Relaxed structures: GaAl3As4

The amount of Ge in GaAl3As4 was varied, by putting it in place of one Al atom (site 1 of 6) in cells of 32 and 16 atoms. In each cell the atoms and the lattice relaxed.

Ge substituting for Al (site 1 of 6) in GaAl3As4 (Pm), 8.33% Ge, relaxed in PBE (VASP):
32
Lattice="-7.0492 4.0791 -0.0074 -7.0492 -4.0791 -0.0074 4.7134 0 13.275" pbc="T T T"
Al -3.523 -2.04 0.006
Ga -7.041 0.01 -0.004
Al -3.528 2.04 0
Ga -7.041 4.069 -0.004
As -3.518 -2.04 2.493
As -7.042 -0.003 2.496
As 0.007 0.003 2.504
As -3.516 2.04 2.487
Al -5.869 -2.04 3.313
Al -9.394 -0.001 3.306
Al -2.345 0.001 3.313
Al -5.871 2.04 3.302
As -5.866 -2.04 5.805
As -9.392 -0.002 5.798
As -2.343 0.002 5.805
As -5.873 2.04 5.787
Al -8.218 -2.04 6.62
Al -4.697 0.006 6.609
Al -8.222 2.04 6.609
Al -4.697 4.073 6.609
As -1.132 -2.04 9.109
As 2.336 -0.058 9.103
As -4.713 0.058 9.096
As -1.172 2.04 9.115
Ge -3.535 -2.04 9.924
Ga -7.053 -0.011 9.962
Ga -0.003 0.011 9.969
Al -3.5 2.04 9.964
As -7.019 0.001 12.45
As -3.518 2.04 12.44
As -3.506 -2.04 12.461
As 0.03 -0.001 12.457

Ge substituting for Al (site 1 of 6) in GaAl3As4 (Pm), 16.7% Ge, relaxed in PBE (VASP):
16
Lattice="0 -4.0917 0 -7.0696 0 0.0109 2.3771 0 -13.2962" pbc="T T T"
Al -1.165 -2.046 -13.274
Ga -4.684 0 -13.273
As -1.159 -2.046 -10.788
As -4.699 0 -10.776
Al -3.518 -2.046 -9.976
Al 0.016 0 -9.969
As -3.518 -2.046 -7.486
As 0.017 0 -7.47
Al -5.867 -2.046 -6.658
Al -2.349 0 -6.674
As -5.834 -2.046 -4.165
As -2.402 0 -4.18
Ge -1.18 -2.046 -3.342
Ga -4.726 0 -3.287
As -1.187 -2.046 -0.795
As -4.7 0 -0.801
